Relaxed structures: Al3In2As3Sb2

One point defect at a time was put into Al3In2As3Sb2: As vacancy (site 2 of 3); In vacancy (next to 4 As). The perfect cell has 30 atoms. Its lattice was held, and the atoms relaxed.

A neutral As vacancy (site 2 of 3) in Al3In2As3Sb2 (Cm), 30-atom cell, relaxed in PBEsol (GPAW):
29
Lattice="7.0609 -6.3968 0.0058 7.0609 6.3968 0.0058 -5.1277 0 9.0594" pbc="T T T"
Al 7.569 4.264 1.436
Al 7.505 -4.294 1.459
Al 7.505 0.029 1.459
Sb 3.187 -2.132 1.816
Sb 10.159 0.046 1.838
Sb 3.098 2.087 1.832
Al 3.881 4.265 3.166
Al 3.852 -4.246 3.302
Al 3.852 -0.018 3.302
As 6.322 -4.39 3.639
As 6.322 0.125 3.639
As 6.349 4.264 3.587
In 7.219 -2.132 4.556
In 0.168 -0.1 5.043
In 7.229 2.232 5.049
As 2.644 4.265 5.317
As 2.801 -4.033 5.516
As 2.801 -0.231 5.516
In 3.225 -6.341 6.691
In 3.225 2.076 6.691
In 4.241 -2.132 7.194
As -1.263 -0.072 7.274
As 5.798 2.204 7.28
Al 6.103 0.025 8.434
Al -0.958 2.107 8.429
Al -0.651 -2.132 8.531
Sb 1.973 -2.132 9.047
Sb 1.673 2.173 9.047
Sb 8.734 -0.041 9.053

A neutral In vacancy (next to 4 As) in Al3In2As3Sb2 (Cm), 30-atom cell, relaxed in PBEsol (GPAW):
29
Lattice="7.0609 -6.3968 0.0058 7.0609 6.3968 0.0058 -5.1277 0 9.0594" pbc="T T T"
Sb 6.984 2.098 0.05
Sb 7.032 -2.132 0.059
Sb 14.044 0.035 0.055
Al 7.578 4.265 1.49
Al 7.577 -4.254 1.605
Al 7.577 -0.011 1.605
Sb 3.175 -2.132 1.835
Sb 10.247 -0.035 1.838
Sb 3.186 2.168 1.832
Al 4.035 -4.277 3.252
Al 4.035 0.013 3.252
Al 3.864 4.265 3.403
As 6.34 4.264 3.649
As 6.424 -3.987 3.773
As 6.424 -0.278 3.773
In 0.029 0.107 4.923
In 7.09 2.025 4.929
As 2.657 -4.277 5.322
As 2.657 0.012 5.322
As 2.244 4.265 5.277
In 3.282 2.253 6.637
In 3.282 6.276 6.637
In 3.408 -2.132 6.708
As 6.002 -2.132 7.069
As -1.214 0.012 7.29
As 5.847 2.12 7.296
Al -0.69 -2.132 8.499
Al 6.327 -0.078 8.465
Al -0.734 2.21 8.46
